Computed properties of Mn4O3S3 (R32)

Mn4O3S3 was built from Fe4O3S3 (R32; itself made from Fe2O3 by substitution) by replacing Fe by Mn.

VASP relaxed the cell in PBE, with PBE PAW potentials (O, S, Mn_pv), a 520 eV cutoff, Gaussian smearing of 0.1 eV.

Computing times, on virtual CPUs of a shared server
Method | k-points | One run
PBE (VASP) | 7×7×7 | 2.1 min on 8 CPUs
One run is the wall time to compute the 10-atom cell from scratch, at fixed geometry with those k-points, plus any analysis of its bands, orbitals and charges, which differs between methods.

The density of states is a broadened average over interpolated bands, and can be 20% or more from the value at the Fermi level itself. The formation energy's elemental references include antiferromagnetic fcc Mn and the S8 molecule. Bulk Mn4O3S3 was computed with parallel spins. At its relaxed geometry under PBE, the lower of two antiparallel starts ends about 65 meV per magnetic atom lower, so the moment, gap and stability given are not the ground state's.

{"space_group": "R32 (No. 155, hexagonal axes)", "abc_angstrom": [5.529, 5.529, 15.307], "angles": [90, 90, 120], "sites": [["O", "9d", 0, 0.2879, 0], ["S", "9e", 0, 0.6853, 0.5], ["Mn", "6c", 0, 0, 0.0826], ["Mn", "6c", 0, 0, 0.3816]]}

Property | PBE
Formation energy (eV/atom) | −0.969
Spin moment per atom (μB) | 1.44
Volume per atom (Å³) | 13.51
Density of states at E_F (states/eV per atom) | 0.52

It has no band gap in PBE, and the states at the Fermi level are mainly Mn d. Local-orbital vdW-DF2 in the program SIESTA disagrees on the volume per atom, giving 15.06 Å³. The machine-learned potential SevenNet-l3i5 has no result, as it relaxes the parent to another structure.